Computed properties of MgHg2ZnTe3S (Cm)

This crystal was modelled from CdHg2ZnS4 (I-42m) by replacing Cd by Mg, then replacing 75% of the S by Te in an ordered pattern.

HSE06: hybrid DFT, gave the structure
r2SCAN: meta-GGA DFT, relaxed for itself
PET-OMat-S: machine-learned potential, relaxed for itself

Computing times, on virtual CPUs of a shared Intel Xeon server
Method | k-points | One run
HSE06 | 3×3×3 | 3.9 min on 1 CPU
r2SCAN | 6×6×6 | 3.4 min on 2 CPUs
DD-r2SCANH | 4×4×4 | 1.9 min on 4 CPUs
PET-OMat-S | n/a | under 1 s on 1 CPU
One run is the wall time to compute the 8-atom cell from scratch, at fixed geometry with those k-points, plus any analysis of its bands, orbitals and charges, which differs between methods. One run of DD-r2SCANH leaves out the run for its permittivity. Semilocal runs correct the energies, forces and stresses of HSE06 for a coarse k-mesh, and a single run's time leaves them out.

Spin-orbit coupling is left out of the properties listed below, though the crystal holds Hg and Te. The formation energy's elemental references include the S8 molecule. The HSE06 k-mesh is coarse, which can put its gap about 0.05 eV off.

Property | HSE06 | r2SCAN | PET-OMat-S
Band gap (eV) | 1.16 | 0.75 | n/a
Formation energy (eV/atom) | −0.578 | −0.544 | −0.444
Volume per atom (Å³) | 30.55 | 30.50 | 31.50
Bulk modulus (GPa) | n/a | n/a | 39
Harmonic-mean electron mass (m_e) | n/a | 0.085 | n/a
Harmonic-mean hole mass (m_e) | n/a | 0.19 | n/a

In HSE06 the gap is direct. PBEsol in a DFT program disagrees on the band gap, giving 0.36 eV.

At 0 K, HSE06 finds no imaginary vibration at the zone centre. Its HSE06 energy of mixing from MgHg2ZnS4 and MgHg2ZnTe4 in the I-42m structure is +19 meV/atom.

The crystal is monoclinic (Cm). Its primitive cell in extended XYZ format, in Å:
8
Lattice="-3.1537 3.1223 6.1995 3.1223 -3.1537 6.1995 3.1564 3.1564 -6.2153" pbc="T T T"
Te 1.524 -1.528 4.738
Te 1.625 1.625 1.404
Te -1.528 1.524 4.738
S 1.494 1.494 7.654
Zn 0.131 0.131 6.281
Mg 2.958 2.958 6.313
Hg 3.204 -0.08 3.01
Hg -0.08 3.204 3.01